Orthorhombic Mo2WCo5Ni4 from first principles

Mo2WCo5Ni4 was derived from Nb2WCo5Ni4 (Pmm2; itself made from NbCo3 by substitution) by replacing Nb by Mo.

Method
Structure relaxed by PBEsol in the program VASP. Relaxed separately: the machine-learned potential SevenNet-l3i5.

Computing times, on virtual CPUs of a shared Intel Xeon server
Method | k-points | One run
PBEsol (VASP) | 9×10×3 | 2.3 min on 12 CPUs
r2SCAN (VASP) | 9×10×3 | 8.3 min on 6 CPUs
v2-sregTM (VASP) | 9×10×3 | 7.5 min on 6 CPUs
SevenNet-l3i5 | n/a | 1.4 s on 1 CPU
One run is the wall time to compute the 12-atom cell from scratch, at fixed geometry with those k-points, plus any analysis of its bands, orbitals and charges, which differs between methods.

The properties listed below are for a state with no moment on Co or Ni. The density of states is a broadened average over interpolated bands, and can be 20% or more from the value at the Fermi level itself.

Structure
{"space_group": "Pmm2 (No. 25)", "abc_angstrom": [3.526, 3.628, 10.597], "angles": [90, 90, 90], "sites": [["Co", "1c", 0.5, 0, 0.8331], ["Co", "1c", 0.5, 0, 0.5019], ["Co", "1d", 0.5, 0.5, 0.3319], ["Co", "1b", 0, 0.5, 0.1653], ["Co", "1c", 0.5, 0, 0.1658], ["Ni", "1d", 0.5, 0.5, 0.9989], ["Ni", "1b", 0, 0.5, 0.8328], ["Ni", "1d", 0.5, 0.5, 0.6681], ["Ni", "1b", 0, 0.5, 0.5012], ["Mo", "1a", 0, 0, 0.0051], ["Mo", "1a", 0, 0, 0.3298], ["W", "1a", 0, 0, 0.6661]]}

Properties
Formation energy (eV/atom): PBEsol gives −0.025, SevenNet-l3i5 gives −0.052
Volume per atom (Å³): PBEsol gives 11.30, SevenNet-l3i5 gives 11.75
Bulk modulus (GPa): SevenNet-l3i5 gives 274
Density of states within 0.4 eV of E_F (states/eV per atom): PBEsol gives 1.13

It has no band gap in PBEsol, and the states at the Fermi level are mainly Co d, Mo d and Ni d.

Stability
At 0 K, SevenNet-l3i5 finds no imaginary vibration in a supercell of 48 atoms.